Relaxed structures: NiAl2O4

In NiAl2O4, one O atom in 16 was replaced by P or Cl. All runs used one cell of 28 atoms, in which the atoms and the lattice relaxed.

P substituting for O in NiAl2O4 (I41/amd), 1 in 16, spin-polarized, relaxed in PBEsol (doubtful: the result may have an error that comes from the set-up or the analysis):
28
Lattice="0.1007 -4.1842 -3.8825 0.0948 -4.1943 3.8939 -8.312 0.1987 0.0029" pbc="T T T"
O -7.305 -4.922 -2.957
O -0.8 -3.306 -3.001
Al -7.149 -3.022 -2.88
O -2.822 -5.231 -2.838
Al -0.885 -5.121 -2.774
O -2.833 -6.959 -0.977
Al -3.018 -5.065 -0.97
O -7.022 -2.964 -0.963
O -5.243 -1.118 -0.979
Al -0.892 -7.071 -0.923
O -1.024 -5.218 -0.934
O -4.939 -5.003 -0.917
O -3.201 -3.185 -0.897
Al -5.126 -3.085 -0.945
Al -7.082 -1.077 -0.878
Ni -3.911 -8.21 0.024
Ni 0.084 -4.215 0.571
O -3.189 -4.943 0.926
O -6.896 -5.311 1.034
Al -5.049 -5.134 0.989
O -4.953 -3.193 0.953
Al -3.054 -2.979 0.978
O -1.145 -2.781 0.996
O -5.136 -7.084 1.058
Ni -2.231 -6.47 1.488
Ni -6.183 -2.025 1.924
P -0.901 -5.149 2.343
O -7.367 -3.144 2.985

P substituting for O in NiAl2O4 (I41/amd), 1 in 16, spin-polarized, relaxed in r2SCAN (doubtful):
28
Lattice="0.1013 -4.2214 -3.8844 0.1081 -4.2141 3.8774 -8.3528 0.2129 -0.0103" pbc="T T T"
O -7.319 -4.921 -2.997
O -0.785 -3.304 -3.005
Al -7.169 -3.036 -2.93
O -2.887 -5.246 -2.812
Al -0.909 -5.138 -2.845
Al -0.867 -7.09 -0.954
O -2.822 -6.985 -0.957
O -1.033 -5.229 -0.965
Al -3.027 -5.091 -0.964
Al -5.15 -3.132 -0.955
O -7.038 -2.999 -0.983
O -5.286 -1.17 -0.97
O -4.956 -5.033 -0.915
O -3.213 -3.193 -0.891
Al -7.137 -1.129 -0.921
Ni 0.059 -4.274 0.469
O -3.212 -4.968 0.915
O -5.116 -7.162 1.031
O -6.873 -5.365 1.025
Al -5.056 -5.188 0.968
O -4.958 -3.226 0.961
Al -3.061 -2.98 0.986
O -1.175 -2.763 1.032
Ni -2.224 -6.518 1.516
Ni -6.186 -1.952 1.84
P -0.899 -5.187 2.471
O -7.401 -3.07 2.918
Ni -4.028 -4.097 3.807

P substituting for O in NiAl2O4 (I41/amd), 1 in 16, spin-polarized, relaxed in HSE06:
28
Lattice="0.0619 -4.2041 -3.9027 0.0862 -4.2101 3.9105 -8.3302 0.1521 -0.0294" pbc="T T T"
O -7.352 -4.962 -3.017
O -0.811 -3.35 -3.042
Al -7.179 -3.066 -2.952
O -2.895 -5.255 -2.831
Al -0.921 -5.142 -2.762
Al -0.896 -7.14 -0.956
O -2.862 -6.994 -0.987
Al -3.084 -5.105 -0.968
Al -5.154 -3.141 -0.966
O -7.053 -3.012 -1.004
O -5.296 -1.18 -1
O -1.048 -5.261 -0.934
O -5.002 -5.053 -0.909
O -3.253 -3.235 -0.891
Al -7.14 -1.108 -0.932
Ni 0.051 -4.231 0.414
O -3.254 -4.985 0.912
O -5.164 -7.175 1.046
O -6.936 -5.37 1.047
Al -5.091 -5.197 0.977
O -4.984 -3.238 0.957
Al -3.073 -3.007 0.967
O -1.156 -2.774 1.024
Ni -2.246 -6.508 1.46
Ni -6.178 -1.989 1.885
P -0.971 -5.223 2.485
O -7.344 -3.124 2.961
Ni -4.03 -4.125 3.826

Cl substituting for O in NiAl2O4 (I41/amd), 1 in 16, spin-polarized, relaxed in PBEsol:
28
Lattice="0.0818 -4.0783 -3.9955 0.0315 -4.167 4.0831 -8.1781 0.1139 0.0499" pbc="T T T"
Ni -3.862 -3.909 -3.845
O -0.813 -3.256 -3.144
Al -7.062 -2.967 -2.938
O -2.836 -5.198 -2.792
Al -0.904 -5.073 -2.779
O -2.831 -6.959 -1.002
O -6.949 -2.845 -1.031
O -5.1 -1.055 -1.048
Al -0.889 -7.007 -0.894
O -1.006 -5.151 -0.929
Al -3.049 -5.065 -0.926
O -4.97 -4.96 -0.852
Al -5.051 -3.023 -0.94
Al -6.923 -0.922 -0.926
O -3.163 -3.186 -0.841
Ni -7.957 -3.849 0.321
O -7.275 -0.81 0.935
O -3.183 -4.937 0.951
O -4.955 -3.151 0.974
Al -5.042 -5.083 1.078
Al -3.034 -3.028 1.069
O -5.131 -7.025 1.218
O -6.908 -5.229 1.229
O -1.112 -2.87 1.208
Ni -2.405 -6.571 1.625
Ni -6.188 -2.076 2.009
Cl -1.087 -5.29 2.921
O -7.262 -3.2 3.219

Cl substituting for O in NiAl2O4 (I41/amd), 1 in 16, spin-polarized, relaxed in r2SCAN:
28
Lattice="0.0895 -4.0854 -3.9921 0.0134 -4.1502 4.0545 -8.2707 0.1026 0.0755" pbc="T T T"
Ni -3.891 -3.883 -3.773
O -0.788 -3.291 -3.141
Al -7.138 -2.991 -2.921
O -2.811 -5.221 -2.787
Al -0.903 -5.105 -2.793
Ni -6.117 -6.12 -1.865
O -2.845 -6.952 -1.006
O -7.017 -2.875 -1.019
O -5.193 -1.047 -1.036
Al -0.924 -7.04 -0.906
O -0.996 -5.174 -0.942
Al -3.09 -5.056 -0.93
O -4.997 -4.914 -0.876
Al -5.097 -2.981 -0.937
Al -7.005 -0.945 -0.905
O -3.212 -3.176 -0.824
Ni -8.138 -3.91 0.254
O -3.258 -4.927 0.943
O -5.021 -3.113 0.978
O -7.344 -0.855 0.966
Al -5.118 -5.052 1.089
Al -3.082 -3.022 1.076
O -5.259 -6.972 1.188
O -7.007 -5.204 1.2
O -1.133 -2.894 1.211
Ni -2.453 -6.586 1.592
Cl -1.089 -5.307 2.894
O -7.394 -3.221 3.2

Cl substituting for O in NiAl2O4 (I41/amd), 1 in 16, spin-polarized, relaxed in HSE06:
28
Lattice="0.09 -4.0761 -4.0047 0.0093 -4.1449 4.0716 -8.2663 0.0989 0.0803" pbc="T T T"
Ni -3.886 -3.877 -3.788
O -0.788 -3.283 -3.153
Al -7.136 -2.98 -2.926
O -2.811 -5.218 -2.786
Al -0.906 -5.096 -2.798
O -2.846 -6.944 -1.009
O -7.01 -2.868 -1.021
Al -0.926 -7.026 -0.903
O -0.995 -5.166 -0.949
Al -3.098 -5.054 -0.928
O -5.004 -4.916 -0.865
Al -5.093 -2.98 -0.936
Al -6.997 -0.936 -0.906
O -3.215 -3.179 -0.82
Ni -8.138 -3.909 0.237
O -3.258 -4.923 0.945
O -5.018 -3.107 0.98
O -7.339 -0.855 0.969
Al -5.116 -5.046 1.098
Al -3.08 -3.024 1.083
O -5.262 -6.962 1.207
O -7.009 -5.184 1.222
O -1.129 -2.896 1.228
Ni -2.463 -6.585 1.609
Ni -6.202 -2.026 2.117
Cl -1.087 -5.3 2.923
O -5.177 -5.186 3.035
O -7.39 -3.21 3.232
